Crystal record: BaSr3Ir2O8 (Amm2)

This crystal was built from Ba2IrO4 (I4/mmm) by replacing 75% of the Ba by Sr in an ordered pattern.

Method
We optimised the atoms and lattice with plane-wave r2SCAN in VASP, keeping the symmetry. For comparison we relaxed it with PBEsol (VASP) and the machine-learned potential SevenNet-l3i5.

Computing times, on virtual CPUs of a shared Intel Xeon server
Method | k-points | One run
r2SCAN (VASP) | 6×6×6 | not given
r2SCAN (GPAW) | 6×6×6 | 12 min on 8 CPUs
PBEsol (VASP) | 6×6×6 | not given
SevenNet-l3i5 | n/a | 1 s on 1 CPU
One run is the wall time to compute the 14-atom cell from scratch, at fixed geometry with those k-points, plus any analysis of its bands, orbitals and charges, which differs between methods.

A machine-learned potential finds that this structure, once disturbed, distorts and gains at least 22 meV per atom. The density of states is a broadened average over interpolated bands, and can be 20% or more from the value at the Fermi level itself.

Structure
{"space_group": "Amm2 (No. 38)", "abc_angstrom": [5.592, 5.593, 12.839], "angles": [90, 90, 90], "sites": [["O", "8f", 0.2432, 0.2431, 0.4958], ["O", "2b", 0.5, 0, 0.6644], ["O", "2a", 0, 0, 0.1614], ["O", "2a", 0, 0, 0.8378], ["O", "2b", 0.5, 0, 0.3436], ["Sr", "2b", 0.5, 0, 0.8567], ["Sr", "2a", 0, 0, 0.356], ["Sr", "2a", 0, 0, 0.6452], ["Ba", "2b", 0.5, 0, 0.149], ["Ir", "2a", 0, 0, 0.0001], ["Ir", "2b", 0.5, 0, 0.5024]]}

Properties
Formation energy (eV/atom): r2SCAN gives −2.167, PBEsol gives −2.034, SevenNet-l3i5 gives −1.904
Volume per atom (Å³): r2SCAN gives 14.34, PBEsol gives 14.03, SevenNet-l3i5 gives 14.69
Density of states within 0.4 eV of E_F (states/eV per atom): r2SCAN gives 0.44, PBEsol gives 0.45

It has no band gap in r2SCAN, and the states at the Fermi level are mainly Ir d and O p.

Stability
At 0 K, SevenNet-l3i5 finds it unstable, with imaginary vibration at the zone centre (down to 161i cm⁻¹).